Computed properties of CoGeNi2Si4 (Pmm2)

CoGeNi2Si4 was modelled from CoPtNi2Si4 (Pmm2; itself made from NiSi by substitution) by replacing Pt by Ge.

Structure relaxed by PBEsol in the program VASP. Relaxed separately: the machine-learned potential PET-OMat-S.

Computing times, on virtual CPUs of a shared AMD EPYC server
Method | k-points | One run
PBEsol (VASP) | 12×12×4 | 2.2 min on 2 CPUs
r2SCAN (VASP) | 12×12×4 | 3.5 min on 6 CPUs
OFR2 (VASP) | 12×12×4 | 2.2 min on 6 CPUs
RPA@r2SCAN (VASP) | n/a | 1.7 h on 16 CPUs
PET-OMat-S | n/a | under 1 s on 1 CPU
One run is the wall time to compute the 8-atom cell from scratch, at fixed geometry with those k-points, plus any analysis of its bands, orbitals and charges, which differs between methods. The RPA's time for a cell covers about twenty starts of its program, on the primitive cell and several k-meshes, which count as one run.

The cell's proportions changed by 33% as it relaxed. A machine-learned potential finds that this structure, once disturbed, distorts and gains at least 21 meV per atom. The properties listed below are for a state with no moment on Co or Ni. The density of states is a broadened average over interpolated bands, and can be 20% or more from the value at the Fermi level itself. A review of the runs doubts the density of states, as the average over energy may be far from the value at the Fermi level itself, and can even change the other way.

Property | Method and value
Formation energy (eV/atom) | PBEsol gives −0.240, PET-OMat-S gives −0.142
Volume per atom (Å³) | PBEsol gives 12.69, PET-OMat-S gives 13.19
Density of states at E_F (states/eV per atom) | PBEsol gives 0.43

It has no band gap in PBEsol, and the states at the Fermi level are mainly Co d and Ni d.

At 0 K, PET-OMat-S finds it unstable, with imaginary vibration at the zone centre (down to 54i cm⁻¹). The RPA's numerical error is about 5 meV per atom in a crystal with a clear gap and 15 in one without, or at times three times that, so it doesn't resolve smaller differences. Its formation energies count from magnetic elements whose own energies can be 0.1 to 0.2 eV per atom off. In RPA@r2SCAN (VASP), at the PBEsol geometry and so with some strain energy, this crystal's formation energy from the elements is 0.022 eV/atom.

The crystal is orthorhombic (Pmm2). Its primitive cell in extended XYZ format, in Å:
8
Lattice="2.7397 0 0 0 3.3392 0 0 0 11.0975" pbc="T T T"
Si 0 0 0.257
Si 1.37 1.67 5.05
Si 0 0 6.56
Si 1.37 1.67 9.787
Co 1.37 1.67 7.381
Ni 0 0 4.087
Ni 0 0 8.908
Ge 1.37 1.67 2.359